Relaxed structures: Fe3Co2Ni

Biaxial strain was applied to Fe3Co2Ni in the (001) plane. Positive strain is tensile. The atoms and the rest of the lattice relaxed, so that the only stress is the imposed one.

Fe3Co2Ni (P4/mmm), -1.2% biaxial strain in the (001) plane, spin-polarized, relaxed in PBEsol (GPAW):
{"group": "P4/mmm", "cell": {"a": 2.815, "c": 8.366}, "sites": [["Co", "2h", 0.5, 0.5, 0.1679], ["Fe", "1a", 0, 0, 0], ["Fe", "2g", 0, 0, 0.3326], ["Ni", "1d", 0.5, 0.5, 0.5]]}

Fe3Co2Ni (P4/mmm), -2.4% biaxial strain in the (001) plane, spin-polarized, relaxed in PBEsol (GPAW) (doubtful):
{"group": "P4/mmm", "cell": {"a": 2.78, "c": 8.58}, "sites": [["Co", "2h", 0.5, 0.5, 0.1659], ["Fe", "1a", 0, 0, 0], ["Fe", "2g", 0, 0, 0.3311], ["Ni", "1d", 0.5, 0.5, 0.5]]}

Fe3Co2Ni (P4/mmm), -3.6% biaxial strain in the (001) plane, spin-polarized, relaxed in PBEsol (GPAW):
{"group": "P4/mmm", "cell": {"a": 2.746, "c": 8.829}, "sites": [["Co", "2h", 0.5, 0.5, 0.1628], ["Fe", "1a", 0, 0, 0], ["Fe", "2g", 0, 0, 0.3288], ["Ni", "1d", 0.5, 0.5, 0.5]]}

Fe3Co2Ni (P4/mmm), -3.6% biaxial strain in the (001) plane, other dimensions held, spin-polarized, relaxed in PBEsol (GPAW):
{"group": "P4/mmm", "cell": {"a": 2.746, "c": 8.202}, "sites": [["Co", "2h", 0.5, 0.5, 0.1678], ["Fe", "1a", 0, 0, 0], ["Fe", "2g", 0, 0, 0.3328], ["Ni", "1d", 0.5, 0.5, 0.5]]}
